Relaxed structures: YSc2N3

Biaxial strain was applied to YSc2N3 in the (100) plane. Positive strain is tensile. Indices refer to the conventional cell of the ordered crystal (P4/mmm). On the cubic axes of the simpler crystal in which Sc and Y aren't told apart, (100) is of the type {110}. The atoms and the rest of the lattice relaxed, so that the only stress is the imposed one.

YSc2N3 (P4/mmm), -1.5% biaxial strain in the (100) plane, relaxed in PBEsol (GPAW):
{"group": "Pmmm", "cell": {"a": 3.217, "b": 3.292, "c": 13.578}, "sites": [["N", "1a", 0, 0, 0], ["N", "1h", 0.5, 0.5, 0.5], ["N", "2q", 0, 0, 0.3417], ["N", "2t", 0.5, 0.5, 0.1693], ["Sc", "1c", 0, 0, 0.5], ["Sc", "1f", 0.5, 0.5, 0], ["Sc", "2t", 0.5, 0.5, 0.3407], ["Y", "2q", 0, 0, 0.1702]]}

YSc2N3 (P4/mmm), -0.75% biaxial strain in the (100) plane, relaxed in PBEsol (GPAW):
{"group": "Pmmm", "cell": {"a": 3.242, "b": 3.279, "c": 13.682}, "sites": [["N", "1a", 0, 0, 0], ["N", "1h", 0.5, 0.5, 0.5], ["N", "2q", 0, 0, 0.3418], ["N", "2t", 0.5, 0.5, 0.1694], ["Sc", "1c", 0, 0, 0.5], ["Sc", "1f", 0.5, 0.5, 0], ["Sc", "2t", 0.5, 0.5, 0.3411], ["Y", "2q", 0, 0, 0.1703]]}

YSc2N3 (P4/mmm), +0.75% biaxial strain in the (100) plane, relaxed in PBEsol (GPAW):
{"group": "Pmmm", "cell": {"a": 3.255, "b": 3.291, "c": 13.888}, "sites": [["N", "1a", 0, 0, 0], ["N", "1h", 0.5, 0.5, 0.5], ["N", "2q", 0, 0, 0.3423], ["N", "2t", 0.5, 0.5, 0.1695], ["Sc", "1c", 0, 0, 0.5], ["Sc", "1f", 0.5, 0.5, 0], ["Sc", "2t", 0.5, 0.5, 0.3417], ["Y", "2q", 0, 0, 0.1703]]}

YSc2N3 (P4/mmm), +1.5% biaxial strain in the (100) plane, relaxed in PBEsol (GPAW):
{"group": "Pmmm", "cell": {"a": 3.244, "b": 3.315, "c": 13.992}, "sites": [["N", "1a", 0, 0, 0], ["N", "1h", 0.5, 0.5, 0.5], ["N", "2q", 0, 0, 0.3425], ["N", "2t", 0.5, 0.5, 0.1695], ["Sc", "1c", 0, 0, 0.5], ["Sc", "1f", 0.5, 0.5, 0], ["Sc", "2t", 0.5, 0.5, 0.3421], ["Y", "2q", 0, 0, 0.1704]]}

YSc2N3 (P4/mmm), +1.5% biaxial strain in the (100) plane, other dimensions held, relaxed in PBEsol (GPAW):
{"group": "Pmmm", "cell": {"a": 3.266, "b": 3.315, "c": 13.992}, "sites": [["N", "1a", 0, 0, 0], ["N", "1h", 0.5, 0.5, 0.5], ["N", "2q", 0, 0, 0.3426], ["N", "2t", 0.5, 0.5, 0.1695], ["Sc", "1c", 0, 0, 0.5], ["Sc", "1f", 0.5, 0.5, 0], ["Sc", "2t", 0.5, 0.5, 0.3421], ["Y", "2q", 0, 0, 0.1704]]}
